Tetragonal BaLa2Ni2O7 from first principles

The starting structure is that of BaNd2Mn2O7 (I4/mmm), with Mn replaced by Ni, and Nd replaced by La.

VASP relaxed the atoms and the lattice in PBE+U, with PBE PAW potentials (O, Ni_pv, Ba_sv_GW, La), a 520 eV cutoff, Gaussian smearing of 0.05 eV, U = 6.2 eV on Ni d and 6×6×6 k-points along the computed cell's own vectors. r2SCAN was run once at that geometry, with no U, from the same starting spins. The spins are collinear and spin–orbit coupling is left out, so no moment has an orbital part. An atom's moment is the part within a sphere round it, so the atoms' moments needn't add up to the cell's. In a test, such moments on V to Ni lay typically 0.2 to 0.4 μB from measured ordered moments. In a test, a search of spin orders like the one below ended with antiparallel spins for three in four known antiferromagnets, and with parallel ones for seven in eight ferromagnets.

Computing times, on virtual CPUs of a shared Intel Xeon server
Method | k-points | Work | Runs | Total CPU time
PBE+U (VASP) | 6×6×6 | 1 cell of 12 atoms, relaxed | 14 | 13 h
r2SCAN (VASP) | 6×6×6 | 1 cell of 12 atoms, fixed geometry | 1 | 35 min
A total includes any relaxation, mostly from another method's geometry, and further runs for band edges, spin states, other properties or references, whose cells and meshes can differ.

In a metal, r2SCAN tends to overstate moments. The PBE+U formation energy is against the pure elements, each relaxed by the same method but with no U on Ni. It includes the fitted corrections of Wang et al. (2021) that the Materials Project uses: −0.687 eV for each O and −2.541 eV for each Ni. In a test on known compounds, such values lay typically 0.05 eV per atom from measured enthalpies, and over 0.18 in one case of ten. It doesn't show whether the crystal is stable against other compounds.

The crystal is tetragonal (I4/mmm). Its 12-atom cell in extended XYZ format, in Å:
12
Lattice="0 -3.9343 0 -3.9343 0 0 1.9671 -1.9671 -10.2483" pbc="T T T"
O 0 -1.967 -2.17
O -1.967 -3.934 -2.17
O -1.967 -3.934 -8.079
O 0 -1.967 -8.079
O 0 -3.934 -4.177
O 0 0 0
O -1.967 -1.967 -6.071
Ni 0 -3.934 -2.025
Ni -1.967 -1.967 -8.224
Ba -1.967 -1.967 0
La -1.967 -1.967 -3.703
La 0 -3.934 -6.545

Spin moments in μB, in the same order of atoms:
PBE+U: −0.13 −0.13 −0.13 −0.13 −0.06 −0.24 −0.06 1.48 1.48 0.00 0.01 0.01
r2SCAN: −0.04 −0.04 −0.04 −0.04 0.02 −0.12 0.02 1.11 1.11 0.00 0.00 0.00

Net spin moment of the 12-atom cell: PBE+U gives 2.00 μB, r2SCAN gives 2.00 μB
Formation energy: PBE+U gives −2.582 eV/atom
Volume: PBE+U gives 13.22 Å³ per atom

In PBE+U the state given has parallel spins, and no gap or one of under 0.1 eV. Its spins started with sizes of 3 μB on Ni. The crystal was first relaxed from a start with parallel spins, and two other patterns of signs were then tried at that geometry. The first state is the one given. The nearest other had antiparallel spins that cancel, and lay 5 meV per atom of Ni above it. So small a difference leaves the true order open. The relaxation kept the symmetry of the atoms and their starting spins. Any distortions of under 0.02 Å were then averaged out.